Computed properties of ZrIrNiSn (R3m)

This crystal was built from HfIrCoSn (F-43m) by replacing Hf by Zr, then replacing Co by Ni.

How was it computed?
The geometry is from PBEsol (VASP, 450 eV cutoff) under symmetry constraints. Values from the machine-learned potential PET-OMat-S follow a separate relaxation.

Computing times, on virtual CPUs of a shared Intel Xeon server
Method | k-points | One run
PBEsol (VASP) | 9×9×9 | not given
r2SCAN (VASP) | 9×9×9 | not given
RPA@PBEsol (VASP) | n/a | not given
PET-OMat-S | n/a | under 1 s on 1 CPU
PBEsol+DMFT (w2dynamics) | 14×14×14 | 7.5 min on 8 CPUs
One run is the wall time to compute the 8-atom cell from scratch, at fixed geometry with those k-points, plus any analysis of its bands, orbitals and charges, which differs between methods. The RPA's time for a cell covers about twenty starts of its program, on the primitive cell and several k-meshes, which count as one run. DMFT's k-points and times are for primitive cells, which can have fewer atoms, and one run covers its bands and all the iterations of its loop.

A machine-learned potential finds that this structure, once disturbed, distorts and gains at least 5 meV per atom. The properties listed below are for a state with no moment on Ni. The density of states is a broadened average over interpolated bands, and can be 20% or more from the value at the Fermi level itself.

Where are the atoms?
The crystal is trigonal (R3m). Its 8-atom cell in POSCAR format:
ZrIrNiSn
1.0
0 3.1988 3.1988
3.1988 0 3.1988
3.1847 3.1847 -6.3834
Ni Sn Zr Ir
2 2 2 2
Direct
0.1282 0.1282 0.3847
0.6282 0.6282 0.8847
0.7495 0.7495 0.2484
0.2495 0.2495 0.7484
0.9994 0.9994 0.998
0.4994 0.4994 0.498
0.373 0.373 0.1189
0.873 0.873 0.6189

What does the calculation predict?
Property | Method and value
Formation energy (eV/atom) | PBEsol gives −0.566, PET-OMat-S gives −0.537
Volume per atom (Å³) | PBEsol gives 16.31, PET-OMat-S gives 16.82
Bulk modulus (GPa) | PET-OMat-S gives 165
Density of states within 0.4 eV of E_F (states/eV per atom) | PBEsol gives 0.72

It has no band gap in PBEsol, and the states at the Fermi level are mainly Ni d and Ir d. Dynamical mean-field theory (PBEsol+DMFT in w2dynamics; U = 8.5 eV and J = 0.93 eV on Ni d) describes the paramagnet at 600 K. Such results depend on U and J. The paramagnet is a Fermi liquid. It has a mass enhancement of 1.0 and no large unscreened d moment.

What is known of its stability?
At 0 K, PET-OMat-S finds it unstable, with imaginary vibration at the zone centre (down to 31i cm⁻¹). The RPA's numerical error is about 5 meV per atom in a crystal with a clear gap and 15 in one without (40 in a magnetic metal), or at times three times that, so it doesn't resolve smaller differences. Its formation energies count from magnetic elements whose own energies can be 0.1 to 0.2 eV per atom off. In RPA@PBEsol (VASP), at the PBEsol geometry and so with some strain energy, this crystal's formation energy from the elements is −0.585 eV/atom.